Relaxed structures: InGaP2

One point defect at a time was put into InGaP2: P vacancy (next to 1 P); In-on-P antisite (next to 1 P); In vacancy. The perfect cell has 32 atoms. Its lattice was held, and the atoms relaxed.

InGaP2 (R-3m), relaxed in BEEF-vdW (VASP):
{"group": "R-3m", "cell": {"a": 4.06, "c": 40.604}, "sites": [["Ga", "6c", 0, 0, 0.2858], ["In", "6c", 0, 0, 0.2196], ["P", "6c", 0, 0, 0.0273], ["P", "6c", 0, 0, 0.473]]}

InGaP2 (R-3m), relaxed in HSEsol (our DFT code):
{"group": "R-3m", "cell": {"a": 3.965, "c": 39.791}, "sites": [["Ga", "6c", 0, 0, 0.2853], ["In", "6c", 0, 0, 0.2196], ["P", "6c", 0, 0, 0.0276], ["P", "6c", 0, 0, 0.4727]]}

A neutral P vacancy (next to 1 P) in InGaP2 (R-3m), 32-atom cell, relaxed in r2SCAN (our DFT code):
{"group": "R3m", "cell": {"a": 7.993, "c": 40.123}, "sites": [["Ga", "3a", 0, 0, 0.2162], ["Ga", "3a", 0, 0, 0.7858], ["Ga", "9b", 0.0032, 0.5016, 0.7862], ["Ga", "9b", 0.1689, 0.3377, 0.5506], ["In", "3a", 0, 0, 0.282], ["In", "3a", 0, 0, 0.7198], ["In", "9b", 0.024, 0.512, 0.7185], ["In", "9b", 0.1806, 0.3611, 0.6178], ["P", "3a", 0, 0, 0.4737], ["P", "3a", 0, 0, 0.5304], ["P", "3a", 0, 0, 0.9904], ["P", "9b", 0.001, 0.5005, 0.4735], ["P", "9b", 0.0021, 0.501, 0.0275], ["P", "9b", 0.1668, 0.3336, 0.8623], ["P", "9b", 0.1683, 0.3367, 0.3067]]}

A neutral P vacancy (next to 1 P) in InGaP2 (R-3m), 32-atom cell, relaxed in BEEF-vdW (VASP):
{"group": "R3m", "cell": {"a": 8.119, "c": 40.604}, "sites": [["Ga", "3a", 0, 0, 0.2143], ["Ga", "3a", 0, 0, 0.7838], ["Ga", "9b", 0.0045, 0.5023, 0.7829], ["Ga", "9b", 0.1681, 0.3363, 0.5468], ["In", "3a", 0, 0, 0.281], ["In", "3a", 0, 0, 0.7175], ["In", "9b", 0.0282, 0.5141, 0.7152], ["In", "9b", 0.1793, 0.3585, 0.6152], ["P", "3a", 0, 0, 0.0094], ["P", "3a", 0, 0, 0.47], ["P", "3a", 0, 0, 0.5258], ["P", "9b", 0.0004, 0.5002, 0.4713], ["P", "9b", 0.0038, 0.5019, 0.0265], ["P", "9b", 0.1673, 0.3347, 0.8595], ["P", "9b", 0.168, 0.336, 0.3061]]}

A neutral P vacancy (next to 1 P) in InGaP2 (R-3m), 32-atom cell, relaxed in r2SCAN+D3(BJ) (our DFT code):
{"group": "R3m", "cell": {"a": 7.948, "c": 39.96}, "sites": [["Ga", "3a", 0, 0, 0.2858], ["Ga", "3a", 0, 0, 0.7161], ["Ga", "9b", 0.0033, 0.5017, 0.2859], ["Ga", "9b", 0.169, 0.338, 0.0506], ["In", "3a", 0, 0, 0.2198], ["In", "3a", 0, 0, 0.7819], ["In", "9b", 0.028, 0.514, 0.2182], ["In", "9b", 0.1812, 0.3625, 0.1178], ["P", "3a", 0, 0, 0.0305], ["P", "3a", 0, 0, 0.4921], ["P", "3a", 0, 0, 0.9734], ["P", "9b", 0.001, 0.5005, 0.9734], ["P", "9b", 0.0027, 0.5014, 0.5276], ["P", "9b", 0.1669, 0.3337, 0.3623], ["P", "9b", 0.1684, 0.3368, 0.8068]]}

A neutral P vacancy (next to 1 P) in InGaP2 (R-3m), 32-atom cell, relaxed in HSE06 (our DFT code):
{"group": "R3m", "cell": {"a": 8.005, "c": 40.115}, "sites": [["Ga", "3a", 0, 0, 0.2142], ["Ga", "3a", 0, 0, 0.7839], ["Ga", "9b", 0.0046, 0.5023, 0.7826], ["Ga", "9b", 0.1682, 0.3364, 0.547], ["In", "3a", 0, 0, 0.2805], ["In", "3a", 0, 0, 0.7178], ["In", "9b", 0.0275, 0.5138, 0.7153], ["In", "9b", 0.1764, 0.3528, 0.6148], ["P", "3a", 0, 0, 0.0098], ["P", "3a", 0, 0, 0.4696], ["P", "3a", 0, 0, 0.5261], ["P", "9b", 0.0002, 0.5001, 0.4712], ["P", "9b", 0.0033, 0.5016, 0.0268], ["P", "9b", 0.1672, 0.3343, 0.8598], ["P", "9b", 0.1673, 0.3346, 0.306]]}

A neutral In-on-P antisite (next to 1 P) in InGaP2 (R-3m), 32-atom cell, relaxed in r2SCAN (our DFT code):
{"group": "R3", "cell": {"a": 7.993, "c": 40.123}, "sites": [["Ga", "3a", 0, 0, 0.2124], ["Ga", "3a", 0, 0, 0.7844], ["Ga", "9b", 0.006, 0.503, 0.2107], ["Ga", "9b", 0.1676, 0.3352, 0.1178], ["In", "3a", 0, 0, 0.2781], ["In", "3a", 0, 0, 0.7187], ["In", "3a", 0, 0, 0.9706], ["In", "9b", 0.0283, 0.514, 0.2752], ["In", "9b", 0.1685, 0.8315, 0.053], ["P", "3a", 0, 0, 0.031], ["P", "3a", 0, 0, 0.4696], ["P", "3a", 0, 0, 0.5237], ["P", "9b", 0.0002, 0.5001, 0.526], ["P", "9b", 0.0028, 0.5016, 0.972], ["P", "9b", 0.1667, 0.3335, 0.3594], ["P", "9b", 0.167, 0.833, 0.8041]]}

A neutral In-on-P antisite (next to 1 P) in InGaP2 (R-3m), 32-atom cell, relaxed in PBEsol (our DFT code):
{"group": "R3", "cell": {"a": 7.96, "c": 39.913}, "sites": [["Ga", "3a", 0, 0, 0.2874], ["Ga", "3a", 0, 0, 0.7153], ["Ga", "9b", 0.0068, 0.5034, 0.7134], ["Ga", "9b", 0.1669, 0.3339, 0.6206], ["In", "3a", 0, 0, 0.2218], ["In", "3a", 0, 0, 0.4714], ["In", "3a", 0, 0, 0.781], ["In", "9b", 0.0336, 0.5168, 0.7778], ["In", "9b", 0.1669, 0.3339, 0.5558], ["P", "3a", 0, 0, 0.0262], ["P", "3a", 0, 0, 0.5323], ["P", "3a", 0, 0, 0.9718], ["P", "9b", 0.0003, 0.5001, 0.0291], ["P", "9b", 0.0003, 0.5002, 0.5294], ["P", "9b", 0.0037, 0.5018, 0.4751], ["P", "9b", 0.167, 0.833, 0.3069]]}

A neutral In-on-P antisite (next to 1 P) in InGaP2 (R-3m), 32-atom cell, relaxed in BEEF-vdW (VASP):
{"group": "R3", "cell": {"a": 8.119, "c": 40.604}, "sites": [["Ga", "3a", 0, 0, 0.2121], ["Ga", "3a", 0, 0, 0.7844], ["Ga", "9b", 0.0016, 0.5007, 0.2121], ["Ga", "9b", 0.1699, 0.83, 0.1194], ["In", "3a", 0, 0, 0.0264], ["In", "3a", 0, 0, 0.2782], ["In", "3a", 0, 0, 0.7181], ["In", "9b", 0.0026, 0.5014, 0.2772], ["In", "9b", 0.1819, 0.3644, 0.0545], ["P", "3a", 0, 0, 0.4733], ["P", "3a", 0, 0, 0.5269], ["P", "3a", 0, 0, 0.9658], ["P", "9b", 0.0006, 0.5004, 0.5255], ["P", "9b", 0.1666, 0.3334, 0.3039], ["P", "9b", 0.1668, 0.3337, 0.8042], ["P", "9b", 0.168, 0.8314, 0.3575]]}

A neutral In-on-P antisite (next to 1 P) in InGaP2 (R-3m), 32-atom cell, relaxed in r2SCAN+D3(BJ) (our DFT code):
{"group": "R3", "cell": {"a": 7.948, "c": 39.96}, "sites": [["Ga", "3a", 0, 0, 0.2872], ["Ga", "3a", 0, 0, 0.7151], ["Ga", "9b", 0.006, 0.503, 0.7134], ["Ga", "9b", 0.1675, 0.335, 0.6206], ["In", "3a", 0, 0, 0.2217], ["In", "3a", 0, 0, 0.4732], ["In", "3a", 0, 0, 0.7807], ["In", "9b", 0.0287, 0.5141, 0.7778], ["In", "9b", 0.1684, 0.8315, 0.5559], ["P", "3a", 0, 0, 0.0265], ["P", "3a", 0, 0, 0.5336], ["P", "3a", 0, 0, 0.9723], ["P", "9b", 0.0002, 0.5001, 0.0288], ["P", "9b", 0.0029, 0.5017, 0.4748], ["P", "9b", 0.1667, 0.3335, 0.8622], ["P", "9b", 0.167, 0.833, 0.3068]]}

A neutral In-on-P antisite (next to 1 P) in InGaP2 (R-3m), 32-atom cell, relaxed in HSEsol (our DFT code):
{"group": "R3", "cell": {"a": 7.931, "c": 39.791}, "sites": [["Ga", "3a", 0, 0, 0.287], ["Ga", "3a", 0, 0, 0.7154], ["Ga", "9b", 0.0061, 0.5031, 0.7136], ["Ga", "9b", 0.1674, 0.3349, 0.6204], ["In", "3a", 0, 0, 0.2213], ["In", "3a", 0, 0, 0.4729], ["In", "3a", 0, 0, 0.7811], ["In", "9b", 0.0305, 0.515, 0.7781], ["In", "9b", 0.168, 0.8317, 0.5556], ["P", "3a", 0, 0, 0.0264], ["P", "3a", 0, 0, 0.5334], ["P", "3a", 0, 0, 0.9722], ["P", "9b", 0.0002, 0.5001, 0.0288], ["P", "9b", 0.0032, 0.5019, 0.4749], ["P", "9b", 0.1667, 0.3334, 0.8624], ["P", "9b", 0.1669, 0.833, 0.3069]]}

A neutral In-on-P antisite (next to 1 P) in InGaP2 (R-3m), 32-atom cell, relaxed in HSE06 (our DFT code):
{"group": "R3", "cell": {"a": 8.005, "c": 40.115}, "sites": [["Ga", "3a", 0, 0, 0.2158], ["Ga", "3a", 0, 0, 0.7875], ["Ga", "9b", 0.0021, 0.501, 0.2157], ["Ga", "9b", 0.1697, 0.8303, 0.1226], ["In", "3a", 0, 0, 0.0293], ["In", "3a", 0, 0, 0.2817], ["In", "3a", 0, 0, 0.7216], ["In", "9b", 0.0037, 0.5019, 0.2807], ["In", "9b", 0.1814, 0.363, 0.0579], ["P", "3a", 0, 0, 0.4763], ["P", "3a", 0, 0, 0.5303], ["P", "3a", 0, 0, 0.9688], ["P", "9b", 0.0002, 0.5001, 0.9739], ["P", "9b", 0.0006, 0.5003, 0.5292], ["P", "9b", 0.1667, 0.3335, 0.8075], ["P", "9b", 0.1681, 0.8318, 0.3613]]}

A neutral In vacancy in InGaP2 (R-3m), 32-atom cell, spin-polarized, relaxed in r2SCAN (our DFT code):
{"group": "R3m", "cell": {"a": 7.993, "c": 40.123}, "sites": [["Ga", "3a", 0, 0, 0.3002], ["Ga", "3a", 0, 0, 0.7147], ["Ga", "9b", 0.0012, 0.5006, 0.7147], ["Ga", "9b", 0.1705, 0.341, 0.6155], ["In", "3a", 0, 0, 0.781], ["In", "9b", 0.0025, 0.5012, 0.7806], ["In", "9b", 0.1728, 0.3457, 0.5493], ["P", "3a", 0, 0, 0.0272], ["P", "3a", 0, 0, 0.4729], ["P", "3a", 0, 0, 0.5272], ["P", "3a", 0, 0, 0.9721], ["P", "9b", 0.0011, 0.5005, 0.0272], ["P", "9b", 0.1672, 0.3343, 0.8079], ["P", "9b", 0.1713, 0.3426, 0.3048], ["P", "9b", 0.1846, 0.3692, 0.8615]]}

A neutral In vacancy in InGaP2 (R-3m), 32-atom cell, spin-polarized, relaxed in PBEsol (our DFT code):
{"group": "R3m", "cell": {"a": 7.96, "c": 39.913}, "sites": [["Ga", "3a", 0, 0, 0.3008], ["Ga", "3a", 0, 0, 0.7149], ["Ga", "9b", 0.001, 0.5005, 0.7146], ["Ga", "9b", 0.1706, 0.3413, 0.6153], ["In", "3a", 0, 0, 0.7812], ["In", "9b", 0.0024, 0.5012, 0.7804], ["In", "9b", 0.1741, 0.3481, 0.5491], ["P", "3a", 0, 0, 0.0273], ["P", "3a", 0, 0, 0.4729], ["P", "3a", 0, 0, 0.5275], ["P", "3a", 0, 0, 0.972], ["P", "9b", 0.001, 0.5005, 0.0274], ["P", "9b", 0.1676, 0.3353, 0.8079], ["P", "9b", 0.1721, 0.3441, 0.3046], ["P", "9b", 0.1882, 0.3763, 0.8618]]}

A neutral In vacancy in InGaP2 (R-3m), 32-atom cell, spin-polarized, relaxed in BEEF-vdW (VASP):
{"group": "R3m", "cell": {"a": 8.119, "c": 40.604}, "sites": [["Ga", "3a", 0, 0, 0.2857], ["Ga", "3a", 0, 0, 0.7003], ["Ga", "9b", 0.0082, 0.5041, 0.7177], ["Ga", "9b", 0.1675, 0.335, 0.6188], ["In", "3a", 0, 0, 0.2188], ["In", "9b", 0.013, 0.5065, 0.7844], ["In", "9b", 0.168, 0.3361, 0.5524], ["P", "3a", 0, 0, 0.0276], ["P", "3a", 0, 0, 0.473], ["P", "3a", 0, 0, 0.5269], ["P", "3a", 0, 0, 0.9731], ["P", "9b", 0.0009, 0.5005, 0.5251], ["P", "9b", 0.0091, 0.5045, 0.0282], ["P", "9b", 0.0375, 0.5187, 0.472], ["P", "9b", 0.1674, 0.3347, 0.3064]]}

A neutral In vacancy in InGaP2 (R-3m), 32-atom cell, spin-polarized, relaxed in r2SCAN+D3(BJ) (our DFT code):
{"group": "R3m", "cell": {"a": 7.948, "c": 39.96}, "sites": [["Ga", "3a", 0, 0, 0.2998], ["Ga", "3a", 0, 0, 0.7148], ["Ga", "9b", 0.0012, 0.5006, 0.7146], ["Ga", "9b", 0.1704, 0.3407, 0.6155], ["In", "3a", 0, 0, 0.7811], ["In", "9b", 0.0029, 0.5015, 0.7804], ["In", "9b", 0.173, 0.346, 0.5494], ["P", "3a", 0, 0, 0.0272], ["P", "3a", 0, 0, 0.4727], ["P", "3a", 0, 0, 0.5271], ["P", "3a", 0, 0, 0.972], ["P", "9b", 0.001, 0.5005, 0.0272], ["P", "9b", 0.1674, 0.3349, 0.8081], ["P", "9b", 0.1715, 0.343, 0.3047], ["P", "9b", 0.1861, 0.3722, 0.8618]]}
